Computed properties of HfMnIrSi (F-43m)

HfMnIrSi was derived from TiMnIrSn (F-43m) by replacing Ti by Hf, then replacing Sn by Si.

The geometry is from r2SCAN (VASP, 500 eV cutoff) under symmetry constraints. Single-point runs followed with the hybrid HSE06 (VASP) and RPA@r2SCAN (VASP). Values from PBEsol (VASP) follow a separate relaxation.

Computing times, on virtual CPUs of a shared AMD EPYC server
Method | k-points | One run
r2SCAN (VASP) | 11×11×11 | not given
r2SCAN (GPAW) | 11×11×11 | 2.2 min on 6 CPUs
PBEsol (VASP) | 11×11×11 | not given
HLE17 (VASP) | 11×11×11 | not given
HSE06 (VASP) | 6×6×6 | not given
RPA@r2SCAN (VASP) | n/a | not given
PBEsol+DMFT (w2dynamics) | 18×18×18 | not given
One run is the wall time to compute the 4-atom cell from scratch, at fixed geometry with those k-points, plus any analysis of its bands, orbitals and charges, which differs between methods. The RPA's time for a cell covers about twenty starts of its program, on the primitive cell and several k-meshes, which count as one run. DMFT's k-points and times are for primitive cells, which can have fewer atoms, and one run covers its bands and all the iterations of its loop.

The properties listed below are for a state with no moment on Mn. Spin-orbit coupling is left out of the properties listed below, though the crystal holds Ir. The formation energy's elemental references include antiferromagnetic fcc Mn. The RPA's numerical error is about 5 meV per atom in a crystal with a clear gap and 15 in one without, or at times three times that, so it doesn't resolve smaller differences. Its formation energies count from magnetic elements whose own energies can be 0.1 to 0.2 eV per atom off.

Property | Method and value
Band gap (eV) | r2SCAN gives 1.04, HSE06 gives 1.95, PBEsol gives 0.57
Formation energy (eV/atom) | r2SCAN gives −0.594, PBEsol gives −0.653, RPA@r2SCAN gives −0.586
Volume per atom (Å³) | r2SCAN gives 14.04, PBEsol gives 13.85
Harmonic-mean hole mass (m_e) | r2SCAN gives 0.36, PBEsol gives 0.32
Highest TO phonon at Γ (cm⁻¹) | PBEsol gives 256

In r2SCAN the gap is nearly direct; the valence edge is mainly Mn d and Ir d; the conduction edge is mainly Mn d and Ir d. Dynamical mean-field theory (PBEsol+DMFT in w2dynamics; U = 6 eV and J = 0.76 eV on Mn d) describes the paramagnet at 600 K. Such results depend on U and J, and a gap is typically 0.6 eV off. The paramagnet is an insulator, whose states are 75% Mn d just below the gap and 59% just above. It has a gap of about 0.4 eV and no large unscreened d moment.

At 0 K, PBEsol finds no imaginary vibration at the zone centre.

The crystal is cubic (F-43m). Its primitive cell in fractional coordinates:
a, b, c = 4.298, 4.298, 4.298 Å; α, β, γ = 60°, 60°, 60°
Hf 0 0 0
Mn 0.75 0.75 0.75
Si 0.5 0.5 0.5
Ir 0.25 0.25 0.25